Crystal record: Ta2NbWS6 (R3)

Ta2NbWS6 was derived from Nb3WO6 (R3; itself made from V3MoO6 by substitution) by replacing 66.7% of the Nb by Ta in an ordered pattern, then replacing O by S.

Method
We optimised the atoms and lattice with plane-wave PBEsol in our DFT code, keeping the symmetry. For comparison we relaxed it with the hybrid HSE06 (our DFT code) and the machine-learned potential PET-OMAD-S.

Computing times, on virtual CPUs of a shared AMD EPYC server
Method | k-points | One run
PBEsol (our DFT code) | 7×7×7 | 71 s on 1 CPU
r2SCAN (our DFT code) | 7×7×7 | 70 s on 1 CPU
TM (VASP) | 7×7×7 | not given
HSE06 (our DFT code) | 7×7×7 | 67 s on 8 CPUs
PET-OMAD-S | n/a | under 1 s on 1 CPU
One run is the wall time to compute the 10-atom cell from scratch, at fixed geometry with those k-points, plus any analysis of its bands, orbitals and charges, which differs between methods.

The formation energy's elemental references include the S8 molecule. HSE06 tends to make a metal's bands too wide and its moments too large, so a GGA is often nearer to measurement. The density of states is a broadened average over interpolated bands, and can be 20% or more from the value at the Fermi level itself.

Structure
The crystal is trigonal (R3). Its primitive cell in extended XYZ format, in Å:
10
Lattice="2.8393 1.6393 6.1377 -2.8393 1.6393 6.1377 0 -3.2785 6.1377" pbc="T T T"
S -1.868 -0.02 10.718
S 0.951 -1.608 10.718
S 0.917 1.627 10.718
S -0.988 1.576 7.697
S -0.871 -1.644 7.697
S 1.859 0.068 7.697
Nb 0 0 12.292
Ta 0 0 15.321
Ta 0 0 6.127
W 0 0 3.081

Properties
Property | PBEsol | HSE06 | PET-OMAD-S
Formation energy (eV/atom) | −0.916 | −0.871 | n/a
Volume per atom (Å³) | 17.14 | 17.34 | 17.04
Bulk modulus (GPa) | 155 | n/a | 145
Density of states at E_F (states/eV per atom) | 0.55 | 0.47 | n/a
Shear modulus (GPa) | 61 | n/a | 80
Debye temperature from elasticity (K) | 355 | n/a | 404

It has no band gap in PBEsol, and the states at the Fermi level are mainly Ta d, S p and Nb d. It has none in HSE06 either.

Stability
At 0 K, PBEsol finds no imaginary vibration at the zone centre, though r2SCAN in our DFT code finds it unstable against strain.